Relaxed structures: NbWRu2Ni4Si10

Hydrostatic pressure was applied to NbWRu2Ni4Si10. The atoms and the lattice relaxed at each pressure.

NbWRu2Ni4Si10 (C2), at 1.5 GPa, relaxed in r2SCAN (VASP):
{"group": "C2", "cell": {"a": 5.556, "b": 16.545, "c": 5.554, "beta": 91.03}, "sites": [["Nb", "2a", 0, 0.332, 0], ["Ni", "4c", 0.2491, 0.5882, 0.2504], ["Ni", "4c", 0.2499, 0.2415, 0.2502], ["Ru", "4c", 0.2457, 0.9193, 0.2537], ["Si", "2a", 0, 0.0097, 0], ["Si", "2a", 0, 0.1642, 0], ["Si", "2a", 0, 0.505, 0], ["Si", "2a", 0, 0.6633, 0], ["Si", "2a", 0, 0.8261, 0], ["Si", "2b", 0, 0.0062, 0.5], ["Si", "2b", 0, 0.1635, 0.5], ["Si", "2b", 0, 0.3265, 0.5], ["Si", "2b", 0, 0.5094, 0.5], ["Si", "2b", 0, 0.6657, 0.5], ["W", "2b", 0, 0.8305, 0.5]]}

NbWRu2Ni4Si10 (C2), at 1.5 GPa, relaxed in PBEsol (VASP):
{"group": "C2", "cell": {"a": 5.549, "b": 16.497, "c": 5.546, "beta": 91.04}, "sites": [["Nb", "2a", 0, 0.3319, 0], ["Ni", "4c", 0.249, 0.5879, 0.2505], ["Ni", "4c", 0.2498, 0.2419, 0.25], ["Ru", "4c", 0.2458, 0.9192, 0.2535], ["Si", "2a", 0, 0.0094, 0], ["Si", "2a", 0, 0.1646, 0], ["Si", "2a", 0, 0.5046, 0], ["Si", "2a", 0, 0.6633, 0], ["Si", "2a", 0, 0.8264, 0], ["Si", "2b", 0, 0.0058, 0.5], ["Si", "2b", 0, 0.1635, 0.5], ["Si", "2b", 0, 0.3269, 0.5], ["Si", "2b", 0, 0.5091, 0.5], ["Si", "2b", 0, 0.666, 0.5], ["W", "2b", 0, 0.8305, 0.5]]}

NbWRu2Ni4Si10 (C2), at 3 GPa, relaxed in r2SCAN (VASP):
{"group": "C2", "cell": {"a": 5.54, "b": 16.511, "c": 5.538, "beta": 91.03}, "sites": [["Nb", "2a", 0, 0.3319, 0], ["Ni", "4c", 0.2491, 0.5882, 0.2505], ["Ni", "4c", 0.2499, 0.2414, 0.2501], ["Ru", "4c", 0.2457, 0.9194, 0.2536], ["Si", "2a", 0, 0.0097, 0], ["Si", "2a", 0, 0.1641, 0], ["Si", "2a", 0, 0.5052, 0], ["Si", "2a", 0, 0.6633, 0], ["Si", "2a", 0, 0.826, 0], ["Si", "2b", 0, 0.0063, 0.5], ["Si", "2b", 0, 0.1635, 0.5], ["Si", "2b", 0, 0.3264, 0.5], ["Si", "2b", 0, 0.5095, 0.5], ["Si", "2b", 0, 0.6656, 0.5], ["W", "2b", 0, 0.8304, 0.5]]}

NbWRu2Ni4Si10 (C2), at 3 GPa, relaxed in PBEsol (VASP):
{"group": "C2", "cell": {"a": 5.533, "b": 16.463, "c": 5.53, "beta": 91.04}, "sites": [["Nb", "2a", 0, 0.3319, 0], ["Ni", "4c", 0.249, 0.5879, 0.2505], ["Ni", "4c", 0.2497, 0.2418, 0.2499], ["Ru", "4c", 0.2459, 0.9193, 0.2534], ["Si", "2a", 0, 0.0094, 0], ["Si", "2a", 0, 0.1645, 0], ["Si", "2a", 0, 0.5047, 0], ["Si", "2a", 0, 0.6633, 0], ["Si", "2a", 0, 0.8263, 0], ["Si", "2b", 0, 0.0059, 0.5], ["Si", "2b", 0, 0.1636, 0.5], ["Si", "2b", 0, 0.3268, 0.5], ["Si", "2b", 0, 0.5092, 0.5], ["Si", "2b", 0, 0.6659, 0.5], ["W", "2b", 0, 0.8304, 0.5]]}

NbWRu2Ni4Si10 (C2), at 4.5 GPa, relaxed in r2SCAN (VASP):
{"group": "C2", "cell": {"a": 5.524, "b": 16.478, "c": 5.522, "beta": 91.04}, "sites": [["Nb", "2a", 0, 0.3319, 0], ["Ni", "4c", 0.2491, 0.5882, 0.2505], ["Ni", "4c", 0.2498, 0.2413, 0.2501], ["Ru", "4c", 0.2458, 0.9196, 0.2536], ["Si", "2a", 0, 0.0098, 0], ["Si", "2a", 0, 0.1641, 0], ["Si", "2a", 0, 0.5053, 0], ["Si", "2a", 0, 0.6633, 0], ["Si", "2a", 0, 0.8259, 0], ["Si", "2b", 0, 0.0065, 0.5], ["Si", "2b", 0, 0.1635, 0.5], ["Si", "2b", 0, 0.3263, 0.5], ["Si", "2b", 0, 0.5096, 0.5], ["Si", "2b", 0, 0.6655, 0.5], ["W", "2b", 0, 0.8303, 0.5]]}

NbWRu2Ni4Si10 (C2), at 4.5 GPa, relaxed in PBEsol (VASP):
{"group": "C2", "cell": {"a": 5.517, "b": 16.432, "c": 5.514, "beta": 91.07}, "sites": [["Nb", "2a", 0, 0.3318, 0], ["Ni", "4c", 0.2491, 0.5879, 0.2505], ["Ni", "4c", 0.2496, 0.2416, 0.2499], ["Ru", "4c", 0.2459, 0.9195, 0.2534], ["Si", "2a", 0, 0.0095, 0], ["Si", "2a", 0, 0.1644, 0], ["Si", "2a", 0, 0.5048, 0], ["Si", "2a", 0, 0.6634, 0], ["Si", "2a", 0, 0.8262, 0], ["Si", "2b", 0, 0.006, 0.5], ["Si", "2b", 0, 0.1636, 0.5], ["Si", "2b", 0, 0.3267, 0.5], ["Si", "2b", 0, 0.5093, 0.5], ["Si", "2b", 0, 0.6658, 0.5], ["W", "2b", 0, 0.8303, 0.5]]}
